Relaxed structures from a DFT study of interstitial H in HfO2 (Pca21)

They can include metastable forms and reference structures, such as a clean host or a free molecule. Learned potentials proposed many of the starting structures, and made any amorphous part.

A periodic cell (HHf64O128, atomic moments summing to 0.7 μB), relaxed in r2SCAN:
193
Lattice="0 10.0601 10.1175 0 10.0601 -10.1175 -10.4923 10.0601 0" pbc="T T T"
O -1.203 10.289 -8.866
O -3.845 14.911 -8.858
O -6.459 15.288 -8.854
O -9.079 19.997 -8.855
O -1.93 12.957 -8.294
O -7.166 17.96 -8.293
Hf -0.161 8.933 -7.567
Hf -2.804 11.253 -7.582
Hf -5.424 13.925 -7.585
Hf -8.047 16.274 -7.572
H -10.223 21.698 -7.582
O -1.446 10.212 -6.322
O -4.037 14.908 -6.326
O -6.657 15.271 -6.328
O -9.179 19.766 -6.265
O -0.704 7.88 -5.772
O -3.33 12.236 -5.772
O -5.955 12.917 -5.78
O -0.712 12.944 -5.803
O -3.334 17.273 -5.781
O -5.943 17.938 -5.78
O -8.545 22.276 -5.779
O -8.543 17.201 -5.729
Hf -5.078 11.239 -5.053
Hf -7.698 13.922 -5.056
Hf -10.317 16.268 -5.052
Hf -10.299 21.269 -5.131
Hf -2.458 8.879 -5.045
Hf -2.443 13.912 -5.05
Hf -5.07 16.259 -5.049
Hf -7.68 18.918 -5.031
O -1.21 5.22 -3.795
O -3.837 9.875 -3.794
O -6.455 10.251 -3.791
O -1.211 10.253 -3.811
O -9.081 14.892 -3.789
O -3.828 14.906 -3.794
O -6.454 15.276 -3.793
O -1.2 15.279 -3.797
O -9.076 19.933 -3.78
O -3.826 19.938 -3.793
O -6.447 20.302 -3.789
O -9.066 24.979 -3.79
O -1.915 17.944 -3.255
O -9.773 22.318 -3.279
O -7.154 22.978 -3.25
O -1.917 7.89 -3.241
O -4.543 12.238 -3.247
O -7.165 12.917 -3.248
O -1.921 12.925 -3.248
O -9.79 17.263 -3.236
O -4.539 17.268 -3.246
O -7.158 17.939 -3.216
Hf -0.177 3.861 -2.529
Hf -2.797 6.209 -2.524
Hf -5.421 8.889 -2.522
Hf -0.171 8.908 -2.54
Hf -8.038 11.237 -2.532
Hf -2.792 11.237 -2.535
Hf -5.422 13.918 -2.521
Hf -0.165 13.91 -2.53
Hf -8.048 16.257 -2.522
Hf -2.797 16.264 -2.523
Hf -5.416 18.948 -2.514
Hf -8.057 21.3 -2.534
O -1.417 5.22 -1.266
O -4.041 9.878 -1.266
O -6.669 10.253 -1.258
O -1.418 10.256 -1.272
O -9.292 14.905 -1.26
O -4.046 14.91 -1.265
O -6.669 15.278 -1.261
O -1.42 15.285 -1.264
O -9.289 19.94 -1.26
O -4.038 19.941 -1.262
O -6.666 20.315 -1.264
O -9.289 24.975 -1.262
O -0.724 2.858 -0.731
O -3.332 7.209 -0.717
O -5.958 7.892 -0.716
O -0.708 7.901 -0.717
O -8.593 12.236 -0.72
O -3.334 12.242 -0.722
O -5.963 12.918 -0.715
O -0.708 12.921 -0.722
O -8.575 17.267 -0.711
O -3.332 17.271 -0.717
O -5.949 17.955 -0.704
O -0.707 17.958 -0.724
O -8.582 22.305 -0.725
O -3.334 22.301 -0.72
O -5.954 22.984 -0.715
O -8.572 27.332 -0.712
Hf -10.342 11.213 -0.078
Hf -2.462 3.861 0.002
Hf -5.08 6.204 -0.003
Hf -7.697 8.893 0.019
Hf -2.45 8.895 -0.001
Hf -5.072 11.239 0.004
Hf -7.706 13.912 0.009
Hf -2.452 13.923 0.001
Hf -10.319 16.287 -0.011
Hf -5.078 16.266 0.009
Hf -2.451 18.945 0.012
Hf -7.697 18.956 0.004
Hf -10.321 21.302 0.004
Hf -5.079 21.3 0.005
Hf -7.702 23.983 0.007
Hf -10.319 26.34 0.013
O -1.242 5.276 1.255
O -3.825 9.882 1.263
O -6.438 10.238 1.271
O -1.206 10.257 1.26
O -9.101 14.908 1.272
O -3.833 14.911 1.262
O -6.465 15.271 1.268
O -1.207 15.288 1.264
O -9.075 19.94 1.265
O -3.828 19.943 1.266
O -6.453 20.312 1.266
O -9.08 24.976 1.267
O -4.547 7.21 1.802
O -1.927 7.91 1.821
O -4.548 12.239 1.811
O -9.851 12.31 1.769
O -7.194 12.898 1.812
O -1.921 12.923 1.807
O -9.795 17.267 1.815
O -4.541 17.27 1.81
O -7.167 17.951 1.813
O -1.909 17.962 1.806
O -9.787 22.301 1.81
O -4.543 22.3 1.811
O -7.167 22.982 1.809
O -9.776 27.354 1.814
Hf -2.824 6.231 2.526
Hf -5.405 8.889 2.538
Hf -0.174 8.897 2.532
Hf -2.794 11.242 2.532
Hf -5.428 13.915 2.538
Hf -0.176 13.922 2.533
Hf -8.043 16.276 2.537
Hf -2.792 16.276 2.53
Hf -5.419 18.953 2.535
Hf -8.044 21.3 2.537
Hf -0.228 4.001 2.55
Hf -7.994 11.195 2.592
O -1.423 5.256 3.793
O -4.027 9.875 3.795
O -6.619 10.247 3.806
O -1.414 10.257 3.789
O -9.295 14.923 3.805
O -4.048 14.905 3.788
O -6.673 15.275 3.795
O -1.422 15.278 3.79
O -9.289 19.941 3.791
O -4.051 19.944 3.793
O -6.667 20.311 3.795
O -9.291 24.953 3.792
O -0.702 7.902 4.347
O -3.33 12.238 4.339
O -5.951 12.917 4.34
O -0.709 12.92 4.339
O -8.574 17.275 4.34
O -3.334 17.262 4.336
O -5.953 17.948 4.338
O -8.576 22.296 4.346
Hf -2.45 8.894 5.058
Hf -5.066 11.235 5.068
Hf -7.699 13.916 5.074
Hf -2.452 13.923 5.059
Hf -10.315 16.289 5.084
Hf -5.077 16.265 5.061
Hf -7.695 18.953 5.062
Hf -10.322 21.301 5.062
O -1.21 10.25 6.318
O -3.831 14.908 6.32
O -6.45 15.278 6.324
O -9.077 19.937 6.317
O -4.538 12.238 6.871
O -1.92 12.919 6.862
O -9.781 17.271 6.874
O -4.541 17.269 6.869
O -7.163 17.95 6.868
O -9.794 22.288 6.881
Hf -0.179 8.883 7.577
Hf -2.802 11.244 7.588
Hf -5.419 13.918 7.593
Hf -8.037 16.27 7.601
O -1.413 10.251 8.841
O -4.041 14.908 8.849
O -9.284 19.921 8.836
O -6.662 15.281 8.852

A periodic cell (HHf32O64, charge +1), relaxed in HSE06:
97
Lattice="10.4923 0 0 5.2462 -10.0601 0 5.2462 0 -10.1175" pbc="T T T"
Hf 10.668 -8.873 -10.108
Hf 15.911 -8.884 -10.113
Hf 15.914 -3.845 -10.116
Hf 8.029 -1.162 -10.105
O 14.523 -9.856 -8.851
O 19.764 -9.858 -8.852
O 11.893 -5.207 -8.863
O 9.266 -4.8 -8.889
O 14.519 -4.825 -8.856
O 11.898 -0.184 -8.857
O 17.149 -5.209 -8.845
O 6.652 -0.166 -8.847
O 11.202 -7.872 -8.295
O 16.458 -7.88 -8.305
O 8.594 -7.177 -8.284
O 13.822 -7.185 -8.302
O 11.199 -2.859 -8.31
O 5.957 -2.848 -8.308
O 8.573 -2.152 -8.295
O 13.822 -2.157 -8.3
Hf 10.332 -6.137 -7.709
Hf 12.957 -8.871 -7.577
Hf 18.196 -8.877 -7.596
Hf 15.57 -6.19 -7.592
Hf 7.697 -3.841 -7.576
Hf 12.951 -3.839 -7.586
Hf 5.081 -1.164 -7.601
Hf 10.329 -1.158 -7.598
O 14.358 -9.859 -6.324
O 9.132 -9.821 -6.312
O 11.674 -5.262 -6.314
O 6.441 -5.204 -6.31
O 9.079 -4.886 -6.345
O 14.322 -4.834 -6.324
O 6.508 -0.234 -6.326
O 11.738 -0.184 -6.326
O 7.23 -7.875 -5.775
O 15.057 -7.199 -5.78
O 7.184 -2.877 -5.754
O 12.422 -2.871 -5.775
O 9.802 -2.171 -5.795
O 4.55 -2.143 -5.784
O 12.407 -7.906 -5.745
O 9.894 -7.158 -5.689
H 10.628 -6.602 -5.388
Hf 15.932 -8.886 -5.052
Hf 8.082 -1.185 -5.063
Hf 13.295 -1.168 -5.055
Hf 10.724 -9.03 -5.019
Hf 7.971 -6.152 -5.027
Hf 13.331 -6.211 -5.046
Hf 5.406 -3.829 -5.048
Hf 10.669 -3.837 -5.05
O 9.289 -9.891 -3.78
O 14.544 -9.867 -3.797
O 6.65 -5.198 -3.783
O 11.899 -5.238 -3.803
O 9.283 -4.847 -3.81
O 14.532 -4.846 -3.796
O 6.673 -0.209 -3.792
O 11.918 -0.18 -3.792
O 5.963 -7.874 -3.257
O 11.196 -7.903 -3.252
O 11.2 -2.859 -3.257
O 3.333 -2.181 -3.26
O 8.594 -2.166 -3.252
O 8.57 -7.185 -3.244
O 13.835 -7.198 -3.236
O 5.951 -2.858 -3.234
Hf 7.705 -8.872 -2.518
Hf 12.953 -8.877 -2.519
Hf 5.081 -6.197 -2.509
Hf 10.322 -6.211 -2.514
Hf 12.941 -3.859 -2.532
Hf 7.711 -3.836 -2.52
Hf 5.07 -1.187 -2.499
Hf 10.335 -1.163 -2.519
O 9.081 -9.863 -1.257
O 14.338 -9.856 -1.265
O 6.472 -5.205 -1.264
O 11.71 -5.216 -1.262
O 3.837 -4.832 -1.276
O 9.093 -4.831 -1.27
O 1.216 -0.175 -1.258
O 6.465 -0.181 -1.266
O 7.162 -7.876 -0.719
O 12.416 -7.883 -0.719
O 4.547 -7.173 -0.692
O 9.789 -7.193 -0.713
O 1.918 -2.849 -0.729
O 7.168 -2.842 -0.725
O 4.534 -2.153 -0.71
O 9.79 -2.157 -0.715
Hf 8.052 -6.194 -0.004
Hf 13.272 -6.188 -0.005
Hf 5.425 -3.829 -0.02
Hf 8.046 -1.157 -0.001

A periodic cell (HHf32O64, net moment 1 μB), relaxed in HSE06:
97
Lattice="10.4923 0 0 5.2462 -10.0601 0 5.2462 0 -10.1175" pbc="T T T"
Hf 8.043 -1.18 -10.111
O 14.541 -9.893 -8.856
O 19.774 -9.835 -8.875
O 11.878 -5.229 -8.857
O 17.124 -5.22 -8.862
O 14.508 -4.853 -8.858
O 9.239 -4.79 -8.871
O 11.912 -0.191 -8.857
O 6.65 -0.138 -8.867
O 11.134 -7.828 -8.361
O 16.439 -7.899 -8.314
O 8.559 -7.169 -8.303
O 13.79 -7.235 -8.319
O 11.198 -2.874 -8.317
O 5.948 -2.841 -8.313
O 8.561 -2.153 -8.286
O 13.827 -2.162 -8.317
Hf 18.187 -8.879 -7.588
H 10.752 -8.488 -7.628
Hf 15.554 -6.216 -7.59
Hf 10.266 -6.068 -7.58
Hf 12.955 -3.852 -7.595
Hf 7.659 -3.837 -7.589
Hf 10.34 -1.186 -7.588
Hf 5.086 -1.124 -7.577
Hf 12.988 -8.941 -7.537
O 9.056 -9.917 -6.325
O 14.369 -9.884 -6.321
O 6.451 -5.245 -6.337
O 11.704 -5.219 -6.324
O 14.322 -4.859 -6.332
O 9.081 -4.82 -6.333
O 6.567 -0.372 -6.275
O 11.712 -0.196 -6.332
O 7.167 -7.906 -5.774
O 12.441 -7.925 -5.788
O 9.783 -7.19 -5.819
O 15.035 -7.216 -5.788
O 12.415 -2.874 -5.79
O 4.548 -2.191 -5.781
O 9.808 -2.18 -5.775
O 7.194 -2.937 -5.733
Hf 10.684 -8.928 -5.146
Hf 15.915 -8.902 -5.057
Hf 8.047 -6.218 -5.065
Hf 13.287 -6.219 -5.058
Hf 5.418 -3.87 -5.057
Hf 13.288 -1.197 -5.054
Hf 10.675 -3.861 -5.043
Hf 8.059 -1.215 -5.043
O 9.277 -9.878 -3.813
O 14.522 -9.891 -3.802
O 6.653 -5.246 -3.798
O 11.912 -5.224 -3.797
O 9.284 -4.858 -3.803
O 14.524 -4.858 -3.8
O 6.653 -0.208 -3.788
O 11.9 -0.204 -3.806
O 11.209 -7.882 -3.29
O 8.572 -7.206 -3.257
O 13.83 -7.215 -3.265
O 11.209 -2.87 -3.252
O 5.949 -7.916 -3.24
O 5.947 -2.879 -3.238
O 3.333 -2.182 -3.246
O 8.584 -2.198 -3.227
Hf 7.715 -8.902 -2.551
Hf 12.921 -8.89 -2.552
Hf 5.076 -6.217 -2.536
Hf 10.328 -6.225 -2.539
Hf 7.695 -3.883 -2.532
Hf 12.953 -3.868 -2.523
Hf 5.079 -1.171 -2.544
Hf 10.321 -1.191 -2.542
O 9.083 -9.876 -1.269
O 14.334 -9.875 -1.287
O 6.461 -5.232 -1.269
O 11.703 -5.224 -1.271
O 3.842 -4.852 -1.271
O 9.082 -4.849 -1.267
O 1.226 -0.218 -1.289
O 6.461 -0.197 -1.267
O 7.15 -7.903 -0.731
O 12.399 -7.892 -0.735
O 4.525 -7.207 -0.733
O 9.78 -7.212 -0.729
O 1.923 -2.873 -0.711
O 7.169 -2.87 -0.719
O 4.54 -2.168 -0.718
O 9.796 -2.163 -0.719
Hf 5.398 -8.921 -0.097
Hf 10.661 -8.899 -0.003
Hf 8.034 -6.221 -0.004
Hf 13.272 -6.209 -0.004
Hf 5.421 -3.852 -0.021
Hf 10.658 -3.86 0.001
Hf 8.045 -1.181 -0.002

A periodic cell (HHf32O64, charge -1), relaxed in HSE06:
97
Lattice="10.4923 0 0 5.2462 -10.0601 0 5.2462 0 -10.1175" pbc="T T T"
Hf 15.889 -3.865 -10.096
Hf 10.664 -3.829 -10.106
Hf 13.204 -6.288 -10.04
O 14.513 -9.889 -8.891
O 19.777 -9.825 -8.886
O 17.167 -5.212 -8.854
O 11.947 -5.093 -8.853
O 9.303 -4.857 -8.855
O 11.908 -0.179 -8.868
O 6.619 -0.15 -8.868
O 14.543 -4.864 -8.834
O 11.39 -7.582 -8.706
O 16.466 -7.889 -8.323
O 8.614 -7.219 -8.327
O 13.844 -7.239 -8.262
O 5.95 -2.846 -8.29
O 11.204 -2.815 -8.307
O 8.563 -2.177 -8.322
O 13.844 -2.147 -8.33
Hf 18.197 -8.895 -7.599
Hf 10.336 -6.21 -7.606
Hf 15.571 -6.22 -7.581
Hf 7.695 -3.85 -7.576
Hf 12.976 -3.82 -7.584
Hf 5.092 -1.109 -7.586
Hf 10.302 -1.146 -7.601
Hf 12.802 -8.876 -7.527
H 10.847 -8.838 -7.111
O 9.035 -9.947 -6.33
O 14.33 -9.852 -6.348
O 6.468 -5.249 -6.329
O 11.721 -5.247 -6.333
O 9.102 -4.839 -6.335
O 14.338 -4.84 -6.322
O 6.581 -0.446 -6.25
O 11.698 -0.2 -6.345
O 7.171 -7.907 -5.794
O 9.779 -7.183 -5.794
O 15.047 -7.186 -5.767
O 12.404 -2.889 -5.774
O 4.536 -2.203 -5.787
O 9.799 -2.18 -5.791
O 12.447 -7.915 -5.727
O 7.214 -2.96 -5.72
Hf 10.68 -8.931 -5.169
Hf 15.892 -8.9 -5.086
Hf 8.047 -6.211 -5.071
Hf 13.297 -6.187 -5.052
Hf 5.431 -3.864 -5.058
Hf 10.659 -3.885 -5.064
Hf 13.275 -1.211 -5.056
Hf 8.073 -1.214 -5.043
O 9.283 -9.891 -3.843
O 14.524 -9.894 -3.812
O 6.657 -5.243 -3.783
O 11.903 -5.218 -3.795
O 9.28 -4.855 -3.787
O 14.524 -4.846 -3.795
O 6.656 -0.19 -3.789
O 11.885 -0.213 -3.824
O 5.936 -7.907 -3.29
O 11.183 -7.886 -3.27
O 8.574 -7.216 -3.287
O 13.816 -7.204 -3.271
O 11.192 -2.867 -3.262
O 5.942 -2.872 -3.245
O 3.321 -2.178 -3.244
O 8.575 -2.2 -3.216
Hf 7.705 -8.908 -2.6
Hf 12.916 -8.874 -2.551
Hf 5.08 -1.165 -2.551
Hf 5.075 -6.217 -2.544
Hf 10.296 -6.233 -2.51
Hf 7.69 -3.887 -2.504
Hf 12.93 -3.858 -2.517
Hf 10.313 -1.189 -2.536
O 9.074 -9.875 -1.305
O 14.316 -9.881 -1.297
O 11.674 -5.217 -1.262
O 3.808 -4.844 -1.264
O 1.217 -0.207 -1.29
O 6.447 -0.184 -1.27
O 6.408 -5.219 -1.246
O 9.025 -4.881 -1.232
O 7.166 -7.892 -0.879
O 4.492 -7.223 -0.795
O 12.386 -7.878 -0.742
O 9.757 -7.214 -0.701
O 1.905 -2.862 -0.716
O 7.153 -2.84 -0.73
O 4.527 -2.158 -0.73
O 9.786 -2.178 -0.72
Hf 5.428 -8.867 -0.076
Hf 10.645 -8.894 -0.004
Hf 13.281 -6.207 -0.008
Hf 2.792 -1.165 -0.011
Hf 8.043 -1.162 -0.013

A periodic cell (HHf32O64, net moment 1 μB), relaxed in HSE06:
97
Lattice="10.4923 0 0 5.2462 -10.0601 0 5.2462 0 -10.1175" pbc="T T T"
Hf 15.919 -8.872 -10.11
Hf 18.63 -6.196 -10.063
Hf 8.037 -1.17 -10.092
Hf 13.277 -1.182 -10.115
O 19.757 -9.85 -8.853
O 14.519 -9.835 -8.852
O 11.92 -5.16 -8.862
O 14.514 -4.818 -8.86
O 11.893 -0.185 -8.856
O 17.126 -5.223 -8.845
O 9.165 -4.614 -8.805
O 6.64 -0.176 -8.846
O 11.213 -7.872 -8.332
O 16.452 -7.891 -8.292
O 8.571 -7.18 -8.272
O 13.82 -7.172 -8.295
O 5.945 -2.844 -8.306
O 11.2 -2.838 -8.299
O 13.823 -2.144 -8.291
O 8.535 -2.085 -8.243
Hf 10.297 -6.109 -7.784
Hf 12.945 -8.863 -7.587
Hf 18.191 -8.892 -7.589
Hf 15.578 -6.182 -7.605
Hf 7.672 -3.823 -7.56
Hf 12.949 -3.824 -7.58
Hf 5.08 -1.155 -7.599
Hf 10.318 -1.155 -7.596
O 9.132 -9.823 -6.304
O 14.356 -9.843 -6.316
O 11.689 -5.251 -6.329
O 6.446 -5.2 -6.308
O 9.077 -4.876 -6.318
O 14.34 -4.819 -6.333
O 6.506 -0.227 -6.319
O 11.74 -0.183 -6.323
O 7.234 -7.874 -5.78
O 12.4 -7.897 -5.763
O 15.065 -7.189 -5.788
O 12.425 -2.867 -5.762
O 9.808 -2.162 -5.779
O 4.554 -2.14 -5.778
O 9.887 -7.172 -5.705
O 7.177 -2.86 -5.721
H 10.633 -6.597 -5.471
Hf 15.933 -8.882 -5.059
Hf 13.325 -6.2 -5.082
Hf 10.669 -3.847 -5.058
Hf 8.089 -1.172 -5.053
Hf 10.732 -9.02 -5.005
Hf 7.988 -6.158 -5.027
Hf 5.409 -3.826 -5.044
Hf 13.299 -1.173 -5.043
O 9.303 -9.899 -3.771
O 14.566 -9.872 -3.787
O 6.658 -5.193 -3.793
O 11.904 -5.242 -3.813
O 9.294 -4.852 -3.796
O 14.523 -4.841 -3.803
O 6.695 -0.193 -3.777
O 11.928 -0.184 -3.789
O 5.989 -7.87 -3.292
O 13.828 -7.205 -3.306
O 11.205 -2.869 -3.254
O 11.202 -7.902 -3.241
O 8.582 -7.193 -3.243
O 5.947 -2.862 -3.223
O 3.333 -2.183 -3.247
O 8.594 -2.178 -3.249
Hf 7.71 -8.875 -2.519
Hf 12.976 -8.848 -2.486
Hf 5.075 -6.217 -2.544
Hf 10.336 -6.208 -2.506
Hf 12.941 -3.871 -2.523
Hf 7.708 -3.846 -2.515
Hf 5.072 -1.196 -2.474
Hf 10.335 -1.181 -2.513
O 9.079 -9.868 -1.252
O 14.317 -9.92 -1.264
O 6.476 -5.248 -1.276
O 11.72 -5.202 -1.273
O 3.87 -4.845 -1.275
O 9.089 -4.84 -1.266
O 1.211 -0.18 -1.258
O 6.459 -0.179 -1.255
O 4.491 -7.325 -0.889
O 7.167 -7.887 -0.724
O 12.414 -7.869 -0.707
O 9.787 -7.188 -0.707
O 7.152 -2.861 -0.727
O 1.923 -2.849 -0.721
O 4.533 -2.167 -0.689
O 9.784 -2.182 -0.711
Hf 5.421 -8.877 0.001
Hf 8.039 -6.198 -0.002
Hf 5.41 -3.894 -0.006
Hf 10.677 -3.865 0.001

A periodic cell (HHf32O64, charge +1), relaxed in DD-RSH-CAM:
97
Lattice="10.4923 0 0 5.2462 -10.0601 0 5.2462 0 -10.1175" pbc="T T T"
Hf 10.666 -8.871 -10.101
Hf 15.908 -8.882 -10.106
Hf 13.296 -6.197 -10.113
Hf 18.515 -6.191 -10.116
Hf 15.91 -3.843 -10.109
Hf 8.026 -1.165 -10.098
Hf 13.29 -1.16 -10.112
O 11.898 -5.198 -8.858
O 9.276 -4.812 -8.888
O 14.527 -4.837 -8.853
O 11.907 -0.173 -8.854
O 14.531 -9.868 -8.849
O 19.772 -9.869 -8.848
O 17.156 -5.198 -8.842
O 6.66 -0.155 -8.844
O 11.213 -7.862 -8.307
O 16.468 -7.871 -8.315
O 8.606 -7.185 -8.293
O 13.833 -7.195 -8.312
O 11.21 -2.851 -8.32
O 5.967 -2.838 -8.319
O 8.583 -2.163 -8.306
O 13.832 -2.166 -8.31
Hf 10.335 -6.138 -7.704
Hf 12.959 -8.87 -7.569
Hf 18.199 -8.875 -7.588
Hf 15.574 -6.192 -7.585
Hf 7.698 -3.839 -7.57
Hf 12.955 -3.835 -7.579
Hf 5.084 -1.166 -7.592
Hf 10.332 -1.161 -7.591
O 14.351 -9.871 -6.321
O 9.126 -9.83 -6.307
O 6.433 -5.193 -6.306
O 11.664 -5.249 -6.312
O 9.069 -4.895 -6.344
O 14.313 -4.847 -6.322
O 6.5 -0.222 -6.322
O 11.731 -0.172 -6.324
O 7.223 -7.865 -5.785
O 12.401 -7.897 -5.755
O 15.047 -7.207 -5.789
O 7.173 -2.867 -5.765
O 12.412 -2.861 -5.786
O 4.54 -2.152 -5.793
O 9.791 -2.181 -5.804
O 9.892 -7.161 -5.697
H 10.61 -6.615 -5.395
Hf 8.079 -1.187 -5.056
Hf 10.724 -9.027 -5.011
Hf 15.931 -8.884 -5.045
Hf 7.969 -6.152 -5.021
Hf 13.327 -6.213 -5.037
Hf 5.403 -3.825 -5.041
Hf 10.668 -3.835 -5.041
Hf 13.294 -1.17 -5.047
O 9.3 -9.904 -3.777
O 14.554 -9.879 -3.795
O 6.659 -5.185 -3.78
O 11.908 -5.226 -3.8
O 9.291 -4.858 -3.808
O 14.541 -4.857 -3.794
O 6.682 -0.195 -3.79
O 11.927 -0.168 -3.789
O 5.973 -7.863 -3.267
O 11.206 -7.894 -3.261
O 8.58 -7.193 -3.255
O 11.211 -2.849 -3.266
O 3.343 -2.191 -3.269
O 8.603 -2.175 -3.263
O 13.845 -7.208 -3.246
O 5.961 -2.849 -3.245
Hf 7.707 -8.869 -2.511
Hf 12.955 -8.876 -2.511
Hf 5.082 -6.199 -2.502
Hf 10.324 -6.212 -2.508
Hf 12.944 -3.856 -2.525
Hf 7.713 -3.831 -2.511
Hf 5.074 -1.19 -2.492
Hf 10.337 -1.166 -2.511
O 9.073 -9.875 -1.254
O 14.33 -9.868 -1.261
O 6.462 -5.193 -1.261
O 11.702 -5.205 -1.259
O 3.828 -4.845 -1.273
O 9.084 -4.843 -1.268
O 1.208 -0.163 -1.256
O 6.457 -0.17 -1.263
O 7.152 -7.866 -0.73
O 12.405 -7.874 -0.729
O 4.537 -7.184 -0.703
O 9.778 -7.203 -0.724
O 1.907 -2.841 -0.738
O 7.157 -2.833 -0.734
O 4.523 -2.162 -0.721
O 9.78 -2.167 -0.725
Hf 5.422 -3.825 -0.014

A periodic cell (HHf32O64, net moment 1 μB), relaxed in DD-RSH-CAM:
97
Lattice="10.4923 0 0 5.2462 -10.0601 0 5.2462 0 -10.1175" pbc="T T T"
Hf 15.905 -8.897 -10.113
Hf 13.278 -6.223 -10.115
Hf 18.514 -6.211 -10.116
Hf 15.901 -3.859 -10.11
Hf 8.041 -1.183 -10.106
Hf 13.288 -1.184 -10.113
O 14.55 -9.906 -8.854
O 19.782 -9.852 -8.873
O 11.885 -5.22 -8.852
O 17.132 -5.209 -8.859
O 14.516 -4.865 -8.854
O 9.249 -4.804 -8.866
O 11.921 -0.18 -8.855
O 6.659 -0.13 -8.864
O 11.14 -7.824 -8.368
O 16.449 -7.891 -8.323
O 8.566 -7.178 -8.313
O 13.798 -7.245 -8.327
O 11.207 -2.865 -8.326
O 5.958 -2.834 -8.322
O 8.57 -2.163 -8.299
O 13.836 -2.173 -8.328
Hf 18.191 -8.879 -7.582
H 10.772 -8.468 -7.643
Hf 15.556 -6.219 -7.582
Hf 10.265 -6.073 -7.57
Hf 12.956 -3.852 -7.588
Hf 7.663 -3.837 -7.583
Hf 10.343 -1.189 -7.581
Hf 5.089 -1.131 -7.571
Hf 12.994 -8.943 -7.531
O 9.053 -9.927 -6.323
O 14.362 -9.895 -6.319
O 6.441 -5.234 -6.334
O 11.692 -5.207 -6.32
O 14.311 -4.871 -6.328
O 9.07 -4.831 -6.33
O 6.562 -0.363 -6.268
O 11.704 -0.184 -6.33
O 7.16 -7.897 -5.785
O 12.434 -7.918 -5.795
O 9.773 -7.192 -5.82
O 15.026 -7.224 -5.798
O 12.405 -2.863 -5.8
O 4.539 -2.199 -5.792
O 9.796 -2.187 -5.785
O 7.186 -2.93 -5.743
Hf 10.683 -8.923 -5.141
Hf 15.913 -8.9 -5.051
Hf 8.043 -6.219 -5.056
Hf 13.285 -6.221 -5.05
Hf 5.416 -3.867 -5.05
Hf 10.671 -3.857 -5.036
Hf 8.053 -1.216 -5.038
Hf 13.287 -1.198 -5.048
O 9.285 -9.888 -3.81
O 14.531 -9.903 -3.8
O 6.662 -5.233 -3.793
O 11.922 -5.211 -3.794
O 9.292 -4.868 -3.799
O 14.534 -4.87 -3.797
O 6.662 -0.196 -3.783
O 11.91 -0.192 -3.803
O 5.958 -7.905 -3.251
O 11.22 -7.871 -3.299
O 8.579 -7.213 -3.264
O 13.84 -7.224 -3.274
O 11.219 -2.86 -3.263
O 3.343 -2.191 -3.257
O 5.957 -2.869 -3.249
O 8.593 -2.207 -3.238
Hf 7.716 -8.899 -2.544
Hf 12.923 -8.888 -2.546
Hf 5.079 -6.22 -2.529
Hf 10.33 -6.227 -2.532
Hf 7.697 -3.878 -2.524
Hf 12.956 -3.864 -2.516
Hf 5.081 -1.172 -2.539
Hf 10.323 -1.193 -2.537
O 9.074 -9.887 -1.268
O 14.326 -9.886 -1.284
O 6.451 -5.22 -1.264
O 11.694 -5.213 -1.268
O 3.832 -4.864 -1.268
O 9.072 -4.861 -1.263
O 1.215 -0.206 -1.286
O 6.452 -0.185 -1.264
O 7.138 -7.895 -0.739
O 12.389 -7.882 -0.746
O 4.516 -7.218 -0.743
O 9.769 -7.222 -0.738
O 1.913 -2.864 -0.722
O 7.159 -2.862 -0.728
O 4.53 -2.177 -0.729
O 9.786 -2.173 -0.73
Hf 5.392 -8.922 -0.091
Hf 5.418 -3.85 -0.012
